Relaxed structures: Yb2CdS4

One point defect at a time was put into Yb2CdS4: S vacancy; Cd-on-S antisite; Cd vacancy. The perfect cell has 28 atoms. Its lattice was held, and the atoms relaxed.

A neutral S vacancy in Yb2CdS4 (I41/amd), 28-atom cell, relaxed in r2SCAN:
27
Lattice="5.5604 5.5604 0 5.5604 -5.5604 0 0 0 -11.12" pbc="T T T"
Cd 0.031 0.031 -11.096
Yb 4.135 -1.425 -10.019
S 6.805 -1.323 -9.794
S 4.237 1.245 -9.794
Yb 6.937 1.376 -9.757
S 4.095 -4.062 -9.623
S 1.498 -1.465 -9.623
Cd 2.689 2.689 -8.424
Yb 9.702 1.141 -6.988
S 7.077 1.517 -7.047
Yb 6.702 4.142 -6.988
S 1.26 1.26 -6.895
S 4.111 4.111 -6.842
Cd 6.133 0.573 -4.971
S 9.76 1.315 -4.312
S 6.876 4.2 -4.312
Yb 1.351 1.351 -4.187
S 7.038 -1.514 -4.083
S 4.047 1.478 -4.083
Yb 4.17 4.17 -4.109
Cd 2.785 -2.775 -2.793
S 4.29 -1.27 -1.469
S 1.47 1.47 -1.479
Yb 6.991 -1.391 -1.381
Yb 4.169 1.431 -1.381
S 4.119 4.119 -1.425
S 6.88 1.319 -1.341

A neutral S vacancy in Yb2CdS4 (I41/amd), 28-atom cell, relaxed in PBEsol:
27
Lattice="5.5041 5.5041 0 5.5041 -5.5041 0 0 0 -11.0021" pbc="T T T"
Cd 0.034 0.034 -10.975
Yb 4.091 -1.413 -9.917
S 6.735 -1.314 -9.693
S 4.191 1.231 -9.693
Yb 6.863 1.359 -9.652
S 4.05 -4.028 -9.527
S 1.476 -1.455 -9.527
Cd 2.668 2.668 -8.333
S 7 1.496 -6.976
Yb 9.605 1.138 -6.911
Yb 6.642 4.101 -6.911
S 1.25 1.25 -6.824
S 4.067 4.067 -6.762
Cd 6.087 0.583 -4.899
S 9.658 1.3 -4.261
S 6.804 4.154 -4.261
Yb 1.333 1.333 -4.142
Yb 4.125 4.125 -4.065
S 6.962 -1.509 -4.043
S 3.995 1.458 -4.043
Cd 2.758 -2.746 -2.76
S 4.253 -1.251 -1.469
S 1.456 1.456 -1.463
Yb 6.925 -1.375 -1.369
Yb 4.129 1.42 -1.369
S 4.081 4.081 -1.408
S 6.81 1.306 -1.326

A neutral Cd vacancy in Yb2CdS4 (I41/amd), 28-atom cell, relaxed in r2SCAN:
{"group": "P-4m2", "cell": {"a": 7.864, "c": 11.12}, "sites": [["Cd", "1c", 0.5, 0.5, 0.5], ["Cd", "2g", 0, 0.5, 0.2483], ["S", "4j", 0, 0.2363, 0.3825], ["S", "4j", 0, 0.2746, 0.8642], ["S", "4k", 0.2359, 0.5, 0.6313], ["S", "4k", 0.2659, 0.5, 0.1177], ["Yb", "4j", 0, 0.2501, 0.6259], ["Yb", "4k", 0.2481, 0.5, 0.8736]]}

A neutral Cd vacancy in Yb2CdS4 (I41/amd), 28-atom cell, relaxed in PBEsol:
{"group": "P-4m2", "cell": {"a": 7.784, "c": 11.002}, "sites": [["Cd", "1c", 0.5, 0.5, 0.5], ["Cd", "2g", 0, 0.5, 0.2486], ["S", "4j", 0, 0.2369, 0.3826], ["S", "4j", 0, 0.2731, 0.8647], ["S", "4k", 0.2359, 0.5, 0.6312], ["S", "4k", 0.2657, 0.5, 0.1181], ["Yb", "4j", 0, 0.2499, 0.6262], ["Yb", "4k", 0.2477, 0.5, 0.8738]]}
